Relaxed structures: NpSbTe

One point defect at a time was put into NpSbTe: Te-on-Sb antisite; Te vacancy; Np vacancy. The perfect cell has 24 atoms. In each cell the atoms and the lattice relaxed.

NpSbTe (P4/nmm), spin-polarized, relaxed in PBEsol:
{"group": "P4/nmm", "origin": 2, "cell": {"a": 4.25, "c": 8.797}, "sites": [["Np", "2c", 0.25, 0.25, 0.2765], ["Sb", "2a", 0.25, 0.75, 0], ["Te", "2c", 0.25, 0.25, 0.6369]]}

A neutral Te-on-Sb antisite in NpSbTe (P4/nmm), 24-atom cell, spin-polarized, relaxed in PBEsol:
{"group": "I-4m2", "cell": {"a": 8.524, "c": 17.571}, "sites": [["Np", "8i", 0, 0.2502, 0.3613], ["Np", "8i", 0, 0.2512, 0.863], ["Sb", "2b", 0, 0, 0.5], ["Sb", "4f", 0, 0.5, 0.0003], ["Sb", "8g", 0.2462, 0.2462, 0.5], ["Te", "2a", 0, 0, 0], ["Te", "8i", 0, 0.2489, 0.1812], ["Te", "8i", 0, 0.2499, 0.682]]}

A neutral Te vacancy in NpSbTe (P4/nmm), 24-atom cell, spin-polarized, relaxed in PBEsol:
{"group": "I4mm", "cell": {"a": 8.502, "c": 17.532}, "sites": [["Np", "2a", 0, 0, 0.1341], ["Np", "2a", 0, 0, 0.6397], ["Np", "4b", 0, 0.5, 0.1385], ["Np", "8c", 0.2474, 0.2474, 0.8619], ["Sb", "8d", 0, 0.2479, 0.4989], ["Sb", "8d", 0, 0.2501, 0], ["Te", "2a", 0, 0, 0.8187], ["Te", "4b", 0, 0.5, 0.3183], ["Te", "8c", 0.2463, 0.2463, 0.1829]]}

A neutral Np vacancy in NpSbTe (P4/nmm), 24-atom cell, spin-polarized, relaxed in PBEsol:
{"group": "I4mm", "cell": {"a": 8.465, "c": 17.431}, "sites": [["Np", "2a", 0, 0, 0.6417], ["Np", "4b", 0, 0.5, 0.14], ["Np", "8c", 0.2496, 0.2496, 0.3597], ["Sb", "8d", 0, 0.2496, 0.0018], ["Sb", "8d", 0, 0.2504, 0.4991], ["Te", "2a", 0, 0, 0.3191], ["Te", "2a", 0, 0, 0.8202], ["Te", "4b", 0, 0.5, 0.3193], ["Te", "8c", 0.2474, 0.2474, 0.1799]]}
